Relaxed structures: MgY4Ga3

One point defect at a time was put into MgY4Ga3: Mg vacancy; Y-on-Ga antisite (site 1 of 3); Ga vacancy (site 2 of 3). The perfect cell has 32 atoms. Its lattice was held, and the atoms relaxed.

MgY4Ga3 (P4/mmm), relaxed in PBEsol:
{"group": "P4/mmm", "cell": {"a": 5.031, "c": 7.185}, "sites": [["Ga", "1b", 0, 0, 0.5], ["Ga", "1c", 0.5, 0.5, 0], ["Ga", "1d", 0.5, 0.5, 0.5], ["Mg", "1a", 0, 0, 0], ["Y", "4i", 0, 0.5, 0.2571]]}

MgY4Ga3 (P4/mmm), relaxed in r2SCAN+D3(BJ):
{"group": "P4/mmm", "cell": {"a": 5.064, "c": 7.212}, "sites": [["Ga", "1b", 0, 0, 0.5], ["Ga", "1c", 0.5, 0.5, 0], ["Ga", "1d", 0.5, 0.5, 0.5], ["Mg", "1a", 0, 0, 0], ["Y", "4i", 0, 0.5, 0.2573]]}

A neutral Mg vacancy in MgY4Ga3 (P4/mmm), 32-atom cell, relaxed in r2SCAN:
{"group": "I4/mmm", "cell": {"a": 10.194, "c": 14.505}, "sites": [["Ga", "4d", 0, 0.5, 0.25], ["Ga", "4e", 0, 0, 0.2516], ["Ga", "8f", 0.25, 0.25, 0.25], ["Ga", "8h", 0.2474, 0.2474, 0.5], ["Mg", "2b", 0, 0, 0.5], ["Mg", "4c", 0, 0.5, 0], ["Y", "16n", 0, 0.2404, 0.1242], ["Y", "16n", 0, 0.2536, 0.3686]]}

A neutral Mg vacancy in MgY4Ga3 (P4/mmm), 32-atom cell, relaxed in PBEsol:
{"group": "I4/mmm", "cell": {"a": 10.062, "c": 14.371}, "sites": [["Ga", "4d", 0, 0.5, 0.25], ["Ga", "4e", 0, 0, 0.2523], ["Ga", "8f", 0.25, 0.25, 0.25], ["Ga", "8h", 0.2462, 0.2462, 0.5], ["Mg", "2b", 0, 0, 0.5], ["Mg", "4c", 0, 0.5, 0], ["Y", "16n", 0, 0.2398, 0.1238], ["Y", "16n", 0, 0.2538, 0.3686]]}

A neutral Mg vacancy in MgY4Ga3 (P4/mmm), 32-atom cell, relaxed in r2SCAN+D3(BJ):
{"group": "I4/mmm", "cell": {"a": 10.127, "c": 14.423}, "sites": [["Ga", "4d", 0, 0.5, 0.25], ["Ga", "4e", 0, 0, 0.2518], ["Ga", "8f", 0.25, 0.25, 0.25], ["Ga", "8h", 0.247, 0.247, 0.5], ["Mg", "2b", 0, 0, 0.5], ["Mg", "4c", 0, 0.5, 0], ["Y", "16n", 0, 0.2401, 0.1242], ["Y", "16n", 0, 0.2537, 0.3686]]}

A neutral Y-on-Ga antisite (site 1 of 3) in MgY4Ga3 (P4/mmm), 32-atom cell, relaxed in r2SCAN:
{"group": "I4/mmm", "cell": {"a": 10.194, "c": 14.505}, "sites": [["Ga", "2b", 0, 0, 0.5], ["Ga", "4c", 0, 0.5, 0], ["Ga", "8f", 0.25, 0.25, 0.25], ["Ga", "8h", 0.232, 0.232, 0], ["Mg", "4d", 0, 0.5, 0.25], ["Mg", "4e", 0, 0, 0.2426], ["Y", "2a", 0, 0, 0], ["Y", "16n", 0, 0.2468, 0.3828], ["Y", "16n", 0, 0.2614, 0.1285]]}

A neutral Y-on-Ga antisite (site 1 of 3) in MgY4Ga3 (P4/mmm), 32-atom cell, relaxed in PBEsol:
{"group": "I4/mmm", "cell": {"a": 10.062, "c": 14.371}, "sites": [["Ga", "2b", 0, 0, 0.5], ["Ga", "4c", 0, 0.5, 0], ["Ga", "8f", 0.25, 0.25, 0.25], ["Ga", "8h", 0.2347, 0.2347, 0], ["Mg", "4d", 0, 0.5, 0.25], ["Mg", "4e", 0, 0, 0.2441], ["Y", "2a", 0, 0, 0], ["Y", "16n", 0, 0.2474, 0.3823], ["Y", "16n", 0, 0.2602, 0.1274]]}

A neutral Y-on-Ga antisite (site 1 of 3) in MgY4Ga3 (P4/mmm), 32-atom cell, relaxed in r2SCAN+D3(BJ):
{"group": "I4/mmm", "cell": {"a": 10.127, "c": 14.423}, "sites": [["Ga", "2b", 0, 0, 0.5], ["Ga", "4c", 0, 0.5, 0], ["Ga", "8f", 0.25, 0.25, 0.25], ["Ga", "8h", 0.2323, 0.2323, 0], ["Mg", "4d", 0, 0.5, 0.25], ["Mg", "4e", 0, 0, 0.2428], ["Y", "2a", 0, 0, 0], ["Y", "16n", 0, 0.2469, 0.3827], ["Y", "16n", 0, 0.2613, 0.1287]]}

A neutral Ga vacancy (site 2 of 3) in MgY4Ga3 (P4/mmm), 32-atom cell, relaxed in r2SCAN:
{"group": "I4/mmm", "cell": {"a": 10.194, "c": 14.505}, "sites": [["Ga", "2b", 0, 0, 0.5], ["Ga", "4c", 0, 0.5, 0], ["Ga", "4d", 0, 0.5, 0.25], ["Ga", "4e", 0, 0, 0.2442], ["Ga", "8f", 0.25, 0.25, 0.25], ["Mg", "8h", 0.2474, 0.2474, 0.5], ["Y", "16n", 0, 0.2461, 0.1268], ["Y", "16n", 0, 0.2511, 0.3689]]}

A neutral Ga vacancy (site 2 of 3) in MgY4Ga3 (P4/mmm), 32-atom cell, relaxed in PBEsol:
{"group": "I4/mmm", "cell": {"a": 10.062, "c": 14.371}, "sites": [["Ga", "2b", 0, 0, 0.5], ["Ga", "4c", 0, 0.5, 0], ["Ga", "4d", 0, 0.5, 0.25], ["Ga", "4e", 0, 0, 0.2459], ["Ga", "8f", 0.25, 0.25, 0.25], ["Mg", "8h", 0.2468, 0.2468, 0.5], ["Y", "16n", 0, 0.246, 0.127], ["Y", "16n", 0, 0.2513, 0.3693]]}

A neutral Ga vacancy (site 2 of 3) in MgY4Ga3 (P4/mmm), 32-atom cell, relaxed in r2SCAN+D3(BJ):
{"group": "I4/mmm", "cell": {"a": 10.127, "c": 14.423}, "sites": [["Ga", "2b", 0, 0, 0.5], ["Ga", "4c", 0, 0.5, 0], ["Ga", "4d", 0, 0.5, 0.25], ["Ga", "4e", 0, 0, 0.2446], ["Ga", "8f", 0.25, 0.25, 0.25], ["Mg", "8h", 0.247, 0.247, 0.5], ["Y", "16n", 0, 0.2456, 0.1266], ["Y", "16n", 0, 0.2513, 0.3689]]}
